Relaxed structures: WC

One point defect at a time was put into strained WC: W vacancy; C interstitial. The perfect cell has 36 atoms. Its lattice was held, and the atoms relaxed.

A neutral W vacancy in WC (P-6m2), under +0.5% of biaxial strain in the (0001) plane, 36-atom cell, relaxed in PBE (VASP):
{"group": "R3m", "cell": {"a": 8.817, "c": 17.068}, "sites": [["C", "9b", 0.2155, 0.4311, 0.4191], ["C", "9b", 0.2162, 0.4324, 0.2472], ["C", "9b", 0.2217, 0.4435, 0.9181], ["C", "9b", 0.2219, 0.1109, 0.0823], ["C", "9b", 0.2219, 0.4439, 0.0837], ["C", "9b", 0.2221, 0.1111, 0.9163], ["W", "3a", 0, 0, 0.1668], ["W", "3a", 0, 0, 0.3346], ["W", "3a", 0, 0, 0.5061], ["W", "3a", 0, 0, 0.8265], ["W", "3a", 0, 0, 0.9984], ["W", "18c", 0.0003, 0.3345, 0.8334], ["W", "18c", 0.0045, 0.3345, 0.3334]]}

A neutral C interstitial in WC (P-6m2), under +0.5% of biaxial strain in the (0001) plane, 36-atom cell, relaxed in PBE (VASP):
37
Lattice="-4.4084 2.5452 -5.6893 4.4084 2.5452 -5.6893 0 -5.0904 -5.6893" pbc="T T T"
W -0.01 -0.017 -14.223
C 0.007 -1.701 -12.808
C 2.951 -1.67 -12.803
C -2.911 -1.614 -12.8
C -1.527 0.783 -12.8
C 1.486 0.825 -12.8
C -0.163 2.732 -12.798
W -1.465 -2.527 -11.381
W -0.014 -0.013 -11.381
W 2.929 0.013 -11.378
C -2.94 -1.687 -9.95
C -0.012 -1.69 -9.978
C 2.908 -1.702 -9.953
C -1.478 0.845 -9.95
C 1.443 0.849 -9.967
C -0.013 3.401 -9.974
W 2.849 -0.064 -8.567
W -2.912 -0.015 -8.55
W -1.478 -2.531 -8.536
W 1.452 -2.535 -8.54
W -0.016 0 -8.536
W 1.472 2.544 -8.534
W -1.46 2.562 -8.534
C -0.017 -1.687 -7.109
C -1.441 0.846 -7.11
C 1.453 0.825 -7.114
C -3.917 1.32 -7.109
W 0.014 -4.983 -5.653
W 1.448 -2.533 -5.68
W 2.853 -0.066 -5.653
W -2.911 -0.016 -5.666
W -0.016 0.002 -5.688
W 1.475 2.542 -5.7
C -1.483 0.871 -4.277
C 1.458 0.878 -4.264
C -0.024 -1.683 -4.226
W 0.01 0.11 -2.877
